TiTaNbIr (F-43m)

The starting structure is a calculated one from the Alexandria database (agm001293554).

How was it computed?
The geometry is from r2SCAN (our DFT code, 500 eV cutoff) under symmetry constraints. Single-point runs followed with the hybrid HSE06 (our DFT code). Values from PBEsol (our DFT code) and the machine-learned potential SevenNet-0 follow a separate relaxation.

Computing times, on virtual CPUs of a shared AMD EPYC server
Method | k-points | One run
r2SCAN (our DFT code) | 10×10×10 | 37 s on 1 CPU
r2SCAN (VASP) | 10×10×10 | not given
PBEsol (our DFT code) | 10×10×10 | 23 s on 1 CPU
MS-B86bl (VASP) | 10×10×10 | not given
r2SCAN+SOC (our DFT code) | 10×10×10 | 2.9 min on 1 CPU
HSE06 (our DFT code) | 10×10×10 | 54 s on 6 CPUs
SevenNet-0 | n/a | under 1 s on 1 CPU
One run is the wall time to compute the 4-atom cell from scratch, at fixed geometry with those k-points, plus any analysis of its bands, orbitals and charges, which differs between methods.

The Fermi velocity is from interpolated bands, which at times puts it 10 to 20% too low. HSE06 tends to make a metal's bands too wide and its moments too large, so a GGA is often nearer to measurement. The density of states is a broadened average over interpolated bands, and can be 20% or more from the value at the Fermi level itself.

Where are the atoms?
data_TiTaNbIr
_symmetry_space_group_name_H-M 'F-43m'
_symmetry_Int_Tables_number 216
_cell_length_a 6.368
_cell_length_b 6.368
_cell_length_c 6.368
_cell_angle_alpha 90
_cell_angle_beta 90
_cell_angle_gamma 90
loop_
_atom_site_label
_atom_site_fract_x
_atom_site_fract_y
_atom_site_fract_z
Ti1 0 0 0
Nb1 0.25 0.25 0.25
Ta1 0 0 0.5
Ir1 0.25 0.25 0.75

What does the calculation predict?
Property | r2SCAN | HSE06 | PBEsol | SevenNet-0
Formation energy (eV/atom) | −0.524 | n/a | −0.489 | −0.427
Volume per atom (Å³) | 16.14 | n/a | 15.82 | 16.52
Bulk modulus (GPa) | n/a | n/a | 228 | 238
Density of states at E_F (states/eV per atom) | 0.75 | 0.69 | 0.74 | n/a
Shear modulus (GPa) | n/a | n/a | 96 | 24
Debye temperature from elasticity (K) | n/a | n/a | 354 | 181
Highest phonon at Γ (cm⁻¹) | n/a | n/a | 260 | 168
Mean Fermi velocity (10⁵ m/s) | 3.9 | 4.1 | 4.0 | n/a

It has no band gap in r2SCAN. It has none in HSE06 either.

What is known of its stability?
At 0 K, PBEsol finds no imaginary vibration at the zone centre.